Relaxed structures: Zn4Se2TeS

Films of Zn4Se2TeS with (100) faces were cut to different thicknesses. Each has the bulk's composition, and bare surfaces. Indices refer to the conventional cell of the ordered crystal (I-42m). On the tetragonal axes of the simpler crystal in which S and Te aren't told apart, (100) is of the type {110}. The in-plane lattice was held at the bulk's, and all atoms relaxed.

Zn4Se2TeS (I-42m), relaxed in r2SCAN+rVV10:
{"group": "I-42m", "cell": {"a": 5.684, "c": 11.342}, "sites": [["S", "2a", 0, 0, 0], ["Se", "4d", 0, 0.5, 0.25], ["Te", "2b", 0, 0, 0.5], ["Zn", "8i", 0.23, 0.23, 0.1264]]}

The (100) surface of Zn4Se2TeS (I-42m), 5.7 Å film, relaxed in r2SCAN:
16
Lattice="5.7106 0 0 0 11.394 0 0 0 18.4506" pbc="T T F"
Te 0 5.697 7.254
Se 2.855 2.627 7.765
Se 2.855 8.768 7.765
S 0 0 8.154
Zn 1.438 4.266 9.02
Zn 4.273 4.266 9.02
Zn 1.438 7.128 9.02
Zn 4.273 7.128 9.02
Zn 1.418 1.431 9.431
Zn 4.293 1.431 9.431
Zn 1.418 9.963 9.431
Zn 4.293 9.963 9.431
S 2.855 5.697 10.296
Se 0 3.071 10.685
Se 0 8.324 10.685
Te 2.855 0 11.197

The (100) surface of Zn4Se2TeS (I-42m), 5.7 Å film, relaxed in PBEsol:
16
Lattice="5.675 0 0 0 11.3134 0 0 0 18.4506" pbc="T T F"
Te 0 5.657 7.293
Se 2.837 2.63 7.752
Se 2.837 8.683 7.752
S 0 0 8.103
Zn 1.432 4.237 9.053
Zn 4.242 4.237 9.053
Zn 1.432 7.076 9.053
Zn 4.242 7.076 9.053
Zn 1.405 1.419 9.397
Zn 4.27 1.419 9.397
Zn 1.405 9.894 9.397
Zn 4.27 9.894 9.397
S 2.837 5.657 10.348
Se 0 3.027 10.699
Se 0 8.287 10.699
Te 2.837 0 11.158

The (100) surface of Zn4Se2TeS (I-42m), 8.5 Å film, relaxed in r2SCAN:
24
Lattice="5.7106 0 0 0 11.394 0 0 0 21.2904" pbc="T T F"
Te 0 5.697 7.437
Zn 4.28 1.588 7.557
Se 2.606 3.084 7.642
Se 3.104 8.311 7.642
Zn 1.43 9.806 7.557
S 0 0 8.052
Zn 4.223 4.538 9.137
Zn 1.487 6.856 9.137
Zn 1.414 1.695 9.241
Zn 4.297 9.699 9.241
Te 2.855 0 10.645
Se 0 3.039 10.645
S 2.855 5.697 10.645
Se 0 8.355 10.645
Zn 4.297 1.695 12.05
Zn 1.414 9.699 12.05
Zn 1.487 4.538 12.154
Zn 4.223 6.856 12.154
S 0 0 13.239
Se 3.104 3.084 13.649
Se 2.606 8.311 13.649
Zn 1.43 1.588 13.733
Zn 4.28 9.806 13.733
Te 0 5.697 13.854

The (100) surface of Zn4Se2TeS (I-42m), 8.5 Å film, relaxed in PBEsol:
24
Lattice="5.675 0 0 0 11.3134 0 0 0 21.2904" pbc="T T F"
Te 0 5.657 7.477
Zn 4.231 1.616 7.636
Zn 1.444 9.697 7.636
Se 2.546 3.123 7.672
Se 3.129 8.19 7.672
S 0 0 8.061
Zn 1.387 1.665 9.232
Zn 4.182 4.48 9.162
Zn 1.493 6.834 9.162
Zn 4.288 9.648 9.232
Te 2.837 0 10.645
Se 0 3.018 10.645
S 2.837 5.657 10.645
Se 0 8.295 10.645
Zn 4.288 1.665 12.058
Zn 1.493 4.48 12.128
Zn 4.182 6.834 12.128
Zn 1.387 9.648 12.058
S 0 0 13.229
Se 3.129 3.123 13.619
Se 2.546 8.19 13.619
Zn 1.444 1.616 13.654
Zn 4.231 9.697 13.654
Te 0 5.657 13.813

The (100) surface of Zn4Se2TeS (I-42m), 11.4 Å film, relaxed in r2SCAN:
32
Lattice="5.7106 0 0 0 11.394 0 0 0 24.1301" pbc="T T F"
Te 0 5.697 7.435
Zn 4.261 1.573 7.577
Se 2.593 3.081 7.645
Se 3.118 8.313 7.645
Zn 1.45 9.821 7.577
S 0 0 8.053
Zn 4.23 4.506 9.108
Zn 1.48 6.888 9.108
Zn 1.439 1.67 9.263
Zn 4.272 9.724 9.263
Se 5.621 2.941 10.641
S 2.855 5.697 10.611
Se 0.089 8.453 10.641
Te 2.855 0 10.676
Zn 1.583 4.248 11.915
Zn 4.127 7.146 11.915
Zn 4.438 1.449 12.215
Zn 1.272 9.945 12.215
S 0 0 13.519
Se 2.766 2.756 13.489
Te 0 5.697 13.454
Se 2.945 8.638 13.489
Zn 4.294 4.027 14.867
Zn 1.417 7.367 14.867
Zn 1.375 1.191 15.022
Zn 4.336 10.203 15.022
S 2.855 5.697 16.077
Se 5.448 2.616 16.485
Se 0.262 8.778 16.485
Zn 1.405 4.124 16.553
Zn 4.305 7.27 16.553
Te 2.855 0 16.696

The (100) surface of Zn4Se2TeS (I-42m), 11.4 Å film, relaxed in PBEsol:
32
Lattice="5.675 0 0 0 11.3134 0 0 0 24.1301" pbc="T T F"
Te 0 5.657 7.499
Zn 4.181 1.584 7.681
Se 2.519 3.129 7.688
Se 3.155 8.184 7.688
Zn 1.494 9.729 7.681
S 0 0 8.063
Zn 4.179 4.452 9.152
Zn 1.496 6.861 9.152
Zn 1.387 1.654 9.258
Zn 4.288 9.66 9.258
S 2.837 5.657 10.644
Te 2.837 0 10.65
Se 5.564 2.928 10.659
Se 0.111 8.386 10.659
Zn 1.555 4.224 11.924
Zn 4.12 7.089 11.924
Zn 4.393 1.432 12.206
Zn 1.282 9.881 12.206
S 0 0 13.486
Se 2.727 2.729 13.472
Te 0 5.657 13.48
Se 2.948 8.585 13.472
Zn 4.224 4.003 14.872
Zn 1.451 7.31 14.872
Zn 1.341 1.204 14.978
Zn 4.334 10.109 14.978
S 2.837 5.657 16.067
Se 5.357 2.528 16.442
Zn 1.343 4.072 16.449
Zn 4.332 7.241 16.449
Se 0.318 8.786 16.442
Te 2.837 0 16.632

The (100) surface of Zn4Se2TeS (I-42m), 14.2 Å film, relaxed in r2SCAN:
40
Lattice="5.7106 0 0 0 11.394 0 0 0 26.9698" pbc="T T F"
Te 0 5.697 7.431
Zn 4.274 1.584 7.557
Se 2.597 3.079 7.633
Se 3.113 8.315 7.633
Zn 1.436 9.81 7.557
S 0 0 8.037
Zn 4.225 4.511 9.105
Zn 1.486 6.883 9.105
Zn 1.444 1.665 9.246
Zn 4.267 9.729 9.246
Se 5.635 2.94 10.622
S 2.855 5.697 10.61
Se 0.076 8.454 10.622
Te 2.855 0 10.673
Zn 1.547 4.281 11.928
Zn 4.163 7.114 11.928
Zn 4.427 1.475 12.183
Zn 1.283 9.92 12.183
S 0 0 13.485
Se 2.855 2.854 13.485
Te 0 5.697 13.485
Se 2.855 8.54 13.485
Zn 1.283 1.475 14.787
Zn 4.427 9.92 14.787
Zn 4.163 4.281 15.042
Zn 1.547 7.114 15.042
Te 2.855 0 16.296
Se 0.076 2.94 16.348
Se 5.635 8.454 16.348
S 2.855 5.697 16.36
Zn 4.267 1.665 17.724
Zn 1.444 9.729 17.724
Zn 1.486 4.511 17.865
Zn 4.225 6.883 17.865
S 0 0 18.933
Se 3.113 3.079 19.337
Se 2.597 8.315 19.337
Zn 1.436 1.584 19.413
Zn 4.274 9.81 19.413
Te 0 5.697 19.538

The (100) surface of Zn4Se2TeS (I-42m), 14.2 Å film, relaxed in PBEsol:
40
Lattice="5.675 0 0 0 11.3134 0 0 0 26.9698" pbc="T T F"
Te 0 5.657 7.503
Zn 4.209 1.605 7.658
Se 2.531 3.128 7.683
Se 3.144 8.185 7.683
Zn 1.466 9.708 7.658
S 0 0 8.053
Zn 1.402 1.644 9.245
Zn 4.18 4.457 9.162
Zn 1.495 6.856 9.162
Zn 4.273 9.67 9.245
Se 5.588 2.919 10.645
S 2.837 5.657 10.649
Se 0.087 8.395 10.645
Te 2.837 0 10.664
Zn 1.536 4.242 11.943
Zn 4.139 7.072 11.943
Zn 4.394 1.451 12.186
Zn 1.281 9.863 12.186
S 0 0 13.485
Se 2.837 2.821 13.485
Te 0 5.657 13.485
Se 2.837 8.492 13.485
Zn 1.281 1.451 14.784
Zn 4.394 9.863 14.784
Zn 4.139 4.242 15.026
Zn 1.536 7.072 15.026
Te 2.837 0 16.306
Se 0.087 2.919 16.325
S 2.837 5.657 16.321
Se 5.588 8.395 16.325
Zn 4.273 1.644 17.725
Zn 1.402 9.67 17.725
Zn 1.495 4.457 17.808
Zn 4.18 6.856 17.808
S 0 0 18.917
Zn 1.466 1.605 19.312
Se 3.144 3.128 19.287
Se 2.531 8.185 19.287
Zn 4.209 9.708 19.312
Te 0 5.657 19.467

The (100) surface of Zn4Se2TeS (I-42m), 14.2 Å film, relaxed in r2SCAN+rVV10:
40
Lattice="5.6841 0 0 0 11.3424 0 0 0 26.9698" pbc="T T F"
Te 0 5.671 7.451
Zn 4.251 1.592 7.592
Zn 1.433 9.75 7.592
Se 2.569 3.084 7.653
Se 3.115 8.258 7.653
S 0 0 8.054
Zn 4.2 4.488 9.123
Zn 1.484 6.855 9.123
Zn 1.432 1.657 9.258
Zn 4.252 9.686 9.258
Se 5.602 2.929 10.632
S 2.842 5.671 10.625
Se 0.082 8.413 10.632
Te 2.842 0 10.683
Zn 1.54 4.259 11.934
Zn 4.144 7.084 11.934
Zn 4.407 1.467 12.188
Zn 1.277 9.875 12.188
S 0 0 13.485
Se 2.842 2.839 13.485
Te 0 5.671 13.485
Se 2.842 8.503 13.485
Zn 1.277 1.467 14.782
Zn 4.407 9.875 14.782
Zn 4.144 4.259 15.036
Zn 1.54 7.084 15.036
Te 2.842 0 16.287
Se 0.082 2.929 16.338
S 2.842 5.671 16.345
Se 5.602 8.413 16.338
Zn 4.252 1.657 17.712
Zn 1.432 9.686 17.712
Zn 1.484 4.488 17.846
Zn 4.2 6.855 17.846
S 0 0 18.915
Se 3.115 3.084 19.317
Se 2.569 8.258 19.317
Zn 1.433 1.592 19.378
Zn 4.251 9.75 19.378
Te 0 5.671 19.519
